Triclinic Pb3CdSeSTe2 from first principles

Pb3CdSeSTe2 was derived from Pb3CdSe2Te2 (R-3m; itself made from Pb3CdSe4 by substitution) by replacing 50% of the Se by S in an ordered pattern.

Structure relaxed by r2SCAN in the program VASP. Relaxed separately: PBEsol (VASP).

Computing times, on virtual CPUs of a shared Intel Xeon server
Method | k-points | One run
r2SCAN (VASP) | 3×3×2 | not given
r2SCAN (GPAW) | 3×3×2 | 59 min on 8 CPUs
PBEsol (VASP) | 3×3×2 | not given
HSE06@PBE (GPAW) | 2×2×1 | 3.2 min on 8 CPUs
One run is the wall time to compute the 24-atom cell from scratch, at fixed geometry with those k-points, plus any analysis of its bands, orbitals and charges, which differs between methods.

Spin-orbit coupling is left out of the properties listed below, though the crystal holds Pb and Te. The formation energy's elemental references include the S8 molecule.

The crystal is triclinic (P1). Its primitive cell in fractional coordinates:
a, b, c = 7.596, 7.597, 14.467 Å; α, β, γ = 95.05°, 85.01°, 60°
S 0.7946 0.5386 0.6209
S 0.4597 0.2083 0.6205
S 0.5371 0.7937 0.3818
Se 0.1237 0.8738 0.6213
Se 0.8752 0.1245 0.3805
Se 0.2067 0.462 0.3802
Cd 0 0 0.9998
Cd 0.3341 0.3321 0.9976
Cd 0.6668 0.6672 0.9999
Te 0.3708 0.6302 0.8811
Te 0.7084 0.9597 0.8806
Te 0.0388 0.2915 0.8807
Te 0.9632 0.7047 0.1177
Te 0.2917 0.0424 0.1181
Te 0.6271 0.3696 0.1178
Pb 0.9077 0.4258 0.2601
Pb 0.2533 0.7538 0.2609
Pb 0.5805 0.081 0.26
Pb 0.82 0.8344 0.5023
Pb 0.1734 0.1668 0.5022
Pb 0.506 0.5014 0.5022
Pb 0.4262 0.913 0.7388
Pb 0.7474 0.2526 0.7376
Pb 0.0876 0.5725 0.7376

At 0 K, the machine-learned potential PET-OMAD-S finds no imaginary vibration at the zone centre.

Band gap (eV): r2SCAN gives 0.84, PBEsol gives 0.45
Formation energy (eV/atom): r2SCAN gives −0.558, PBEsol gives −0.423
Volume per atom (Å³): r2SCAN gives 29.66, PBEsol gives 28.52

In r2SCAN the gap is indirect; the valence edge is mainly Te p and Pb s.